Tetragonal Li2ZrWO6 from first principles

Li2ZrWO6 was modelled from Li2SnWO6 (P4/m; itself made from NaTaO3 by substitution) by replacing Sn by Ti, then replacing Ti by Ge, then replacing Ge by Pb, then replacing Pb by Zr.

We optimised the atoms and lattice with plane-wave PBEsol in VASP, keeping the symmetry. We then ran the hybrid HSE06 (our DFT code) on the result. For comparison we relaxed it with the machine-learned potential MACE-MPA-0.

A machine-learned potential finds that this structure, once disturbed, distorts and gains at least 91 meV per atom. Spin-orbit coupling is left out of the properties listed below, though the crystal holds W.

The crystal is tetragonal (P4/m). Its primitive cell in fractional coordinates:
a, b, c = 5.423, 5.423, 3.95 Å; α, β, γ = 90°, 90°, 90°
Li 0 0.5 0.5
Li 0.5 0 0.5
O 0.6601 0.1883 0
O 0.8117 0.6601 0
O 0.1883 0.3399 0
O 0.3399 0.8117 0
O 0 0 0.5
O 0.5 0.5 0.5
Zr 0 0 0
W 0.5 0.5 0

Li has 8 O at 2.39 to 2.71 Å; Zr has 6 O at 1.97 to 2.11 Å; W has 6 O at 1.90 to 1.97 Å.

Property | Method and value
Band gap (eV) | PBEsol gives 2.11, HSE06 gives 3.45
Formation energy (eV/atom) | PBEsol gives −2.516
Volume per atom (Å³) | PBEsol gives 11.62, MACE-MPA-0 gives 12.23
Bulk modulus (GPa) | PBEsol gives 143, MACE-MPA-0 gives 128
Mean electronic permittivity | PBEsol gives 5.67
Shear modulus (GPa) | PBEsol gives 85, MACE-MPA-0 gives 72

In PBEsol the gap is nearly direct; the valence edge is mainly O p; the conduction edge is mainly W d and Zr d.

At 0 K, PBEsol finds it unstable, with imaginary vibration at the zone centre (down to 258i cm⁻¹).

Computing times, on virtual CPUs of a shared Intel Xeon (Granite Rapids) server
Method | k-points | One run
PBEsol (VASP) | 5×5×7 | not given
r2SCAN+rVV10 (our DFT code) | 5×5×7 | 25 s on 1 CPU
HSE06 (our DFT code) | 3×3×4 | 64 s on 1 CPU
MACE-MPA-0 | n/a | under 1 s on 1 CPU
One run is the wall time to compute the 10-atom cell from scratch, at fixed geometry with those k-points, plus any analysis of its bands, orbitals and charges, which differs between methods.